Orthorhombic SrPr2Ni2O7 from first principles

The starting structure is that of BaTb2Mn2O7 (C2/m), with Tb replaced by Pr, Mn replaced by Ni, and Ba replaced by Sr.

VASP relaxed the atoms and the lattice in PBE+U, with PBE PAW potentials (O, Ni_pv, Sr_sv, Pr_3), a 520 eV cutoff, Gaussian smearing of 0.05 eV, U = 6.2 eV on Ni d and 4×4×4 k-points along the computed cell's own vectors. r2SCAN was run once at that geometry, with no U, from the same starting spins. The spins are collinear and spin–orbit coupling is left out, so no moment has an orbital part. An atom's moment is the part within a sphere round it, so the atoms' moments needn't add up to the cell's. In a test, such moments on V to Ni lay typically 0.2 to 0.4 μB from measured ordered moments. In a test, a search of spin orders like the one below ended with antiparallel spins for three in four known antiferromagnets, and with parallel ones for seven in eight ferromagnets.

Computing times, on virtual CPUs of a shared server
Method | k-points | Work | Runs | Total CPU time
PBE+U (VASP) | 4×4×4 | 1 cell of 24 atoms, relaxed | 12 | 21 h
r2SCAN (VASP) | 4×4×4 | 1 cell of 24 atoms, fixed geometry | 1 | 4.2 h
A total includes any relaxation, mostly from another method's geometry, and further runs for band edges, spin states, other properties or references, whose cells and meshes can differ.

The 4f electrons of Pr are frozen in the core, as in Pr³⁺, so no computed moment includes theirs. By Hund's rules the free ion has 3.2 μB, from spin and orbit together, and a crystal's field can lower that. In a metal, r2SCAN tends to overstate moments. The PBE+U formation energy is against the pure elements, each relaxed by the same method but with no U on Ni. It includes the fitted corrections of Wang et al. (2021) that the Materials Project uses: −0.687 eV for each O and −2.541 eV for each Ni. In a test on known compounds, such values lay typically 0.05 eV per atom from measured enthalpies, and over 0.18 in one case of ten. It doesn't show whether the crystal is stable against other compounds.

Net spin moment of the 24-atom cell, without the 4f electrons of Pr: PBE+U gives 4.00 μB, r2SCAN gives 4.00 μB
Formation energy: PBE+U gives −2.541 eV/atom
Volume: PBE+U gives 12.62 Å³ per atom

In PBE+U the state given has parallel spins, and no gap or one of under 0.1 eV. Its spins started with sizes of 3 μB on Ni. The crystal was first relaxed from a start with parallel spins, and two other patterns of signs were then tried at that geometry. The first state is the one given. The nearest other had antiparallel spins that cancel, and lay 119 meV per atom of Ni above it. An order that wasn't tried may lie lower. The relaxation kept the symmetry of the atoms and their starting spins. Any distortions of under 0.02 Å were then averaged out. The crystal started in the space group C2/m and ended in Cmcm.

The crystal is orthorhombic, Cmcm (No. 63), with a = 20.297 Å, b = 5.488 Å, c = 5.437 Å. These and the sites are of the conventional cell, and the computed one has 24 atoms.

Element | Site | Position | Spin moment in PBE+U, without the 4f electrons of Pr (μB) | Spin moment in r2SCAN, without the 4f electrons of Pr (μB)
O | 8e | 0.1085, 0, 0 | −0.12 | −0.02
O | 8e | 0.4017, 0, 0 | −0.12 | −0.04
O | 8g | 0.2967, 0.2206, 1/4 | −0.03 | 0.04
O | 4c | 0, 0.2214, 3/4 | −0.20 | −0.08
Ni | 8g | 0.4031, 0.2524, 1/4 | 1.41 | 1.06
Sr | 4c | 0, 0.2545, 1/4 | 0.00 | 0.00
Pr | 8g | 0.1800, 0.2615, 1/4 | 0.01 | 0.00